Relaxed structures: PbZrS3

Films of PbZrS3 with (010) faces were cut to different thicknesses. Each has the bulk's composition, and bare surfaces. The in-plane lattice was held at the bulk's, and all atoms relaxed.

PbZrS3 (Pnma), relaxed in LDA (Quantum ESPRESSO):
{"group": "Pnma", "cell": {"a": 8.829, "b": 3.721, "c": 13.594}, "sites": [["Pb", "4c", 0.0107, 0.25, 0.6742], ["S", "4c", 0.0109, 0.25, 0.8924], ["S", "4c", 0.1642, 0.25, 0.4866], ["S", "4c", 0.2262, 0.75, 0.719], ["Zr", "4c", 0.1678, 0.25, 0.0495]]}

The (010) surface of PbZrS3 (Pnma), 3.7 Å film, relaxed in LDA (Quantum ESPRESSO):
20
Lattice="13.5939 0 0 0 8.8281 0 0 0 14.8602" pbc="T T F"
S 13.102 3.341 5.97
S 6.198 3.638 5.982
S 7.289 7.755 5.97
S 0.599 8.052 5.982
Pb 4.959 0.4 6.634
Pb 1.838 4.814 6.634
Zr 0.642 1.468 6.944
Zr 6.155 5.882 6.944
S 9.548 2.02 7.405
S 10.843 6.434 7.405
S 2.751 2.394 7.455
S 4.046 6.808 7.455
Zr 7.439 2.946 7.917
Zr 12.952 7.36 7.917
Pb 11.756 4.014 8.226
Pb 8.635 8.428 8.226
S 12.995 0.776 8.878
S 6.305 1.073 8.89
S 7.396 5.19 8.878
S 0.492 5.487 8.89

The (010) surface of PbZrS3 (Pnma), 5.6 Å film, relaxed in LDA (Quantum ESPRESSO):
30
Lattice="13.5939 0 0 0 8.8281 0 0 0 16.7203" pbc="T T F"
S 7.9 1.549 5.394
S 12.491 5.963 5.394
Pb 13.504 3.508 5.572
Pb 6.887 7.922 5.572
S 0.81 0.841 6.358
S 5.987 5.255 6.358
S 11.291 2.489 6.641
S 9.1 6.903 6.641
Zr 6.613 3.017 6.718
Zr 0.184 7.431 6.718
Pb 9.084 0.218 8.36
Zr 12.925 1.608 8.36
S 5.061 2.253 8.36
S 8.348 3.527 8.36
S 0.491 3.773 8.36
Pb 11.307 4.632 8.36
Zr 7.466 6.022 8.36
S 1.736 6.667 8.36
S 12.043 7.942 8.36
S 6.306 8.187 8.36
Zr 6.613 3.017 10.003
Zr 0.184 7.431 10.003
S 11.291 2.489 10.079
S 9.1 6.903 10.079
S 0.81 0.841 10.362
S 5.987 5.255 10.362
Pb 13.504 3.508 11.148
Pb 6.887 7.922 11.148
S 7.9 1.549 11.326
S 12.491 5.963 11.326

The (010) surface of PbZrS3 (Pnma), 7.4 Å film, relaxed in LDA (Quantum ESPRESSO):
40
Lattice="13.5939 0 0 0 8.8281 0 0 0 18.5805" pbc="T T F"
S 9.547 2.111 6.193
S 10.844 6.525 6.193
S 5.543 4.222 6.276
S 1.254 8.637 6.276
S 13.554 3.251 6.441
S 6.837 7.665 6.441
Pb 4.395 0.127 6.929
Pb 2.402 4.541 6.929
Zr 7.469 2.99 7.05
Zr 12.922 7.404 7.05
Pb 11.178 4.251 7.668
Pb 9.213 8.665 7.668
Zr 0.711 1.576 7.971
Zr 6.086 5.99 7.971
S 2.984 2.392 8.352
S 3.813 6.806 8.352
S 12.121 0.205 8.546
S 8.27 4.619 8.546
S 6.636 1.405 8.603
S 0.161 5.819 8.603
S 13.433 3.009 9.978
S 5.324 4.209 10.034
S 6.958 7.423 9.978
S 1.473 8.623 10.034
S 9.781 2.022 10.228
S 10.61 6.436 10.228
Zr 7.508 2.838 10.61
Zr 12.883 7.252 10.61
Pb 4.381 0.163 10.913
Pb 2.416 4.577 10.913
Zr 0.672 1.424 11.53
Zr 6.125 5.838 11.53
Pb 11.192 4.287 11.652
Pb 9.199 8.701 11.652
S 6.757 1.163 12.139
S 0.04 5.577 12.139
S 12.34 0.192 12.305
S 8.051 4.606 12.305
S 2.75 2.303 12.387
S 4.047 6.717 12.387
